Relaxed structures: C18H10Cl2N2O4

In C18H10Cl2N2O4, every Cl atom was replaced by F, Br or I. Each began in the structure of C18H10Cl2N2O4, and the atoms and the lattice relaxed within its symmetry.

C18H10Cl2N2O4 (P21/c), relaxed in rVV10 (our DFT code) (doubtful):
{"group": "P2_1/c", "cell": {"a": 12.133, "b": 3.765, "c": 17.441, "beta": 114.22}, "sites": [["C", "4e", 0.0081, 0.1748, 0.4319], ["C", "4e", 0.0141, 0.1486, 0.8623], ["C", "4e", 0.091, 0.6114, 0.7098], ["C", "4e", 0.1059, 0.5418, 0.073], ["C", "4e", 0.203, 0.7476, 0.7153], ["C", "4e", 0.2114, 0.5817, 0.1479], ["C", "4e", 0.3866, 0.1705, 0.9414], ["C", "4e", 0.4018, 0.0238, 0.0277], ["C", "4e", 0.4873, 0.1322, 0.9194], ["Cl", "4e", 0.473, 0.2199, 0.3212], ["H", "4e", 0.0895, 0.0232, 0.2646], ["H", "4e", 0.1018, 0.054, 0.8673], ["H", "4e", 0.1946, 0.2379, 0.5104], ["H", "4e", 0.2826, 0.7124, 0.7738], ["H", "4e", 0.2967, 0.0218, 0.6507], ["N", "4e", 0.1086, 0.1272, 0.5047], ["O", "4e", 0.2884, 0.1857, 0.3965], ["O", "4e", 0.3132, 0.049, 0.0479]]}

C18H10Cl2N2O4 (P21/c), relaxed in SCAN+rVV10 (VASP):
{"group": "P2_1/c", "cell": {"a": 11.824, "b": 3.7, "c": 17.403, "beta": 114.61}, "sites": [["C", "4e", 0.0091, 0.1651, 0.432], ["C", "4e", 0.0145, 0.1629, 0.8614], ["C", "4e", 0.0914, 0.6493, 0.712], ["C", "4e", 0.1067, 0.5192, 0.0737], ["C", "4e", 0.2046, 0.6969, 0.2184], ["C", "4e", 0.2136, 0.5368, 0.1505], ["C", "4e", 0.3869, 0.1833, 0.9437], ["C", "4e", 0.4005, 0.0155, 0.0269], ["C", "4e", 0.4889, 0.1501, 0.9215], ["Cl", "4e", 0.4748, 0.1766, 0.326], ["H", "4e", 0.091, 0.5196, 0.7676], ["H", "4e", 0.1033, 0.0567, 0.8672], ["H", "4e", 0.2064, 0.2264, 0.0135], ["H", "4e", 0.2848, 0.7129, 0.2784], ["H", "4e", 0.2997, 0.0775, 0.6539], ["N", "4e", 0.1108, 0.1379, 0.5052], ["O", "4e", 0.2877, 0.1598, 0.4006], ["O", "4e", 0.3079, 0.0323, 0.0462]]}

C18H10F2N2O4 (P21/c), relaxed in rVV10 (our DFT code):
{"group": "P2_1/c", "cell": {"a": 12.008, "b": 3.691, "c": 17.877, "beta": 117.84}, "sites": [["C", "4e", 0.0031, 0.6227, 0.075], ["C", "4e", 0.0086, 0.7489, 0.6512], ["C", "4e", 0.1152, 0.0109, 0.5743], ["C", "4e", 0.1227, 0.7435, 0.2241], ["C", "4e", 0.2306, 0.0139, 0.6497], ["C", "4e", 0.2332, 0.6114, 0.2233], ["C", "4e", 0.3808, 0.1863, 0.9441], ["C", "4e", 0.3973, 0.5277, 0.5224], ["C", "4e", 0.4861, 0.1979, 0.9281], ["F", "4e", 0.4727, 0.1107, 0.3586], ["H", "4e", 0.0781, 0.1533, 0.8501], ["H", "4e", 0.1308, 0.6544, 0.7836], ["H", "4e", 0.1884, 0.2477, 0.5008], ["H", "4e", 0.3147, 0.1113, 0.6479], ["H", "4e", 0.3215, 0.617, 0.2816], ["N", "4e", 0.1067, 0.1248, 0.499], ["O", "4e", 0.2778, 0.16, 0.3997], ["O", "4e", 0.3061, 0.5405, 0.539]]}

C18H10Br2N2O4 (P21/c), relaxed in rVV10 (our DFT code):
{"group": "P2_1/c", "cell": {"a": 12.106, "b": 3.825, "c": 17.857, "beta": 113.27}, "sites": [["Br", "4e", 0.4723, 0.1905, 0.3188], ["C", "4e", 0.0115, 0.1742, 0.4347], ["C", "4e", 0.0209, 0.1503, 0.8678], ["C", "4e", 0.081, 0.6186, 0.7034], ["C", "4e", 0.1025, 0.5356, 0.072], ["C", "4e", 0.193, 0.7384, 0.2107], ["C", "4e", 0.2045, 0.5684, 0.146], ["C", "4e", 0.3876, 0.1745, 0.9452], ["C", "4e", 0.4017, 0.0183, 0.0283], ["C", "4e", 0.488, 0.1389, 0.9228], ["H", "4e", 0.0765, 0.016, 0.2558], ["H", "4e", 0.1087, 0.0529, 0.8739], ["H", "4e", 0.1946, 0.2446, 0.513], ["H", "4e", 0.2701, 0.7344, 0.7684], ["H", "4e", 0.2898, 0.0405, 0.6502], ["N", "4e", 0.1089, 0.133, 0.5065], ["O", "4e", 0.2906, 0.1785, 0.4035], ["O", "4e", 0.3133, 0.0395, 0.0488]]}

C18H10Br2N2O4 (P21/c), relaxed in r2SCAN+D3(BJ) (VASP):
{"group": "P2_1/c", "cell": {"a": 11.969, "b": 3.779, "c": 17.863, "beta": 113.44}, "sites": [["Br", "4e", 0.4726, 0.1969, 0.32], ["C", "4e", 0.0126, 0.1737, 0.4354], ["C", "4e", 0.0225, 0.1494, 0.869], ["C", "4e", 0.0798, 0.6198, 0.7021], ["C", "4e", 0.1028, 0.5348, 0.0717], ["C", "4e", 0.1928, 0.735, 0.2101], ["C", "4e", 0.2052, 0.5663, 0.1458], ["C", "4e", 0.3879, 0.1782, 0.9454], ["C", "4e", 0.4016, 0.024, 0.0279], ["C", "4e", 0.4885, 0.1364, 0.923], ["H", "4e", 0.0751, 0.0154, 0.2543], ["H", "4e", 0.111, 0.0504, 0.8756], ["H", "4e", 0.1985, 0.247, 0.5143], ["H", "4e", 0.27, 0.7395, 0.7679], ["H", "4e", 0.2911, 0.0434, 0.6503], ["N", "4e", 0.1101, 0.1321, 0.5068], ["O", "4e", 0.2909, 0.17, 0.4039], ["O", "4e", 0.3119, 0.0496, 0.048]]}

C18H10I2N2O4 (P21/c), relaxed in rVV10 (our DFT code):
{"group": "P2_1/c", "cell": {"a": 10.891, "b": 4.736, "c": 16.637, "beta": 109.34}, "sites": [["C", "4e", 0.0025, 0.6556, 0.0718], ["C", "4e", 0.0089, 0.6874, 0.6453], ["C", "4e", 0.0952, 0.0657, 0.5772], ["C", "4e", 0.1049, 0.7499, 0.7215], ["C", "4e", 0.1894, 0.131, 0.6564], ["C", "4e", 0.1937, 0.5259, 0.2272], ["C", "4e", 0.3811, 0.1578, 0.955], ["C", "4e", 0.3851, 0.5605, 0.5257], ["C", "4e", 0.4961, 0.1996, 0.9336], ["H", "4e", 0.0626, 0.0221, 0.8601], ["H", "4e", 0.1135, 0.6245, 0.7781], ["H", "4e", 0.1643, 0.1374, 0.0094], ["H", "4e", 0.2567, 0.196, 0.16], ["H", "4e", 0.2658, 0.0248, 0.7884], ["I", "4e", 0.4836, 0.0184, 0.3322], ["N", "4e", 0.0885, 0.2112, 0.5052], ["O", "4e", 0.2754, 0.2186, 0.4206], ["O", "4e", 0.2808, 0.5968, 0.542]]}

C18H10I2N2O4 (P21/c), relaxed in r2SCAN+D3(BJ) (VASP) (doubtful: it relaxed to a cell whose proportions differ from the given one's by over 8%):
{"group": "P2_1/c", "cell": {"a": 10.504, "b": 4.996, "c": 16.125, "beta": 110.32}, "sites": [["C", "4e", 0.0017, 0.667, 0.0686], ["C", "4e", 0.0081, 0.6656, 0.6403], ["C", "4e", 0.095, 0.0517, 0.5817], ["C", "4e", 0.104, 0.7156, 0.7216], ["C", "4e", 0.189, 0.1038, 0.6667], ["C", "4e", 0.1928, 0.5621, 0.235], ["C", "4e", 0.3836, 0.1705, 0.9595], ["C", "4e", 0.3846, 0.5403, 0.5296], ["C", "4e", 0.4992, 0.1933, 0.9338], ["H", "4e", 0.0635, 0.0023, 0.8709], ["H", "4e", 0.1133, 0.584, 0.777], ["H", "4e", 0.174, 0.1384, 0.0224], ["H", "4e", 0.2562, 0.2261, 0.176], ["H", "4e", 0.2656, 0.5241, 0.3003], ["I", "4e", 0.4874, 0.0299, 0.3342], ["N", "4e", 0.0899, 0.208, 0.5126], ["O", "4e", 0.2773, 0.5588, 0.5489], ["O", "4e", 0.2784, 0.194, 0.4286]]}

C18H10I2N2O4 (P21/c), relaxed in SCAN+rVV10 (VASP) (doubtful: it relaxed to a cell whose proportions differ from the given one's by over 8%):
{"group": "P2_1/c", "cell": {"a": 10.514, "b": 4.954, "c": 16.068, "beta": 110.09}, "sites": [["C", "4e", 0.0025, 0.665, 0.0697], ["C", "4e", 0.0096, 0.6693, 0.6423], ["C", "4e", 0.0949, 0.0551, 0.5812], ["C", "4e", 0.1057, 0.7227, 0.723], ["C", "4e", 0.1889, 0.1112, 0.6656], ["C", "4e", 0.1937, 0.553, 0.2349], ["C", "4e", 0.384, 0.169, 0.9588], ["C", "4e", 0.384, 0.543, 0.5285], ["C", "4e", 0.5, 0.6953, 0.5659], ["H", "4e", 0.0617, 0.0046, 0.8678], ["H", "4e", 0.116, 0.5917, 0.7793], ["H", "4e", 0.1721, 0.1361, 0.02], ["H", "4e", 0.2555, 0.2171, 0.1737], ["H", "4e", 0.2665, 0.5122, 0.2999], ["I", "4e", 0.4888, 0.0259, 0.3342], ["N", "4e", 0.089, 0.2094, 0.5111], ["O", "4e", 0.2762, 0.5637, 0.547], ["O", "4e", 0.2786, 0.1969, 0.427]]}

C18H10I2N2O4 (P21/c), relaxed in HSE06+D3(BJ) (our DFT code):
{"group": "P2_1/c", "cell": {"a": 10.588, "b": 4.954, "c": 16.4, "beta": 111.0}, "sites": [["C", "4e", 0.0008, 0.1633, 0.4328], ["C", "4e", 0.0045, 0.6701, 0.6382], ["C", "4e", 0.096, 0.049, 0.5801], ["C", "4e", 0.1016, 0.7162, 0.7179], ["C", "4e", 0.1912, 0.0979, 0.6642], ["C", "4e", 0.1934, 0.5659, 0.2312], ["C", "4e", 0.3845, 0.1694, 0.9578], ["C", "4e", 0.3854, 0.5339, 0.5288], ["C", "4e", 0.5, 0.6873, 0.5667], ["H", "4e", 0.0692, 0.0106, 0.8728], ["H", "4e", 0.11, 0.585, 0.7724], ["H", "4e", 0.1811, 0.1434, 0.0223], ["H", "4e", 0.261, 0.236, 0.1737], ["H", "4e", 0.2674, 0.5308, 0.2956], ["I", "4e", 0.4878, 0.0439, 0.3334], ["N", "4e", 0.0934, 0.2013, 0.5123], ["O", "4e", 0.2792, 0.5461, 0.5471], ["O", "4e", 0.2813, 0.1965, 0.4253]]}
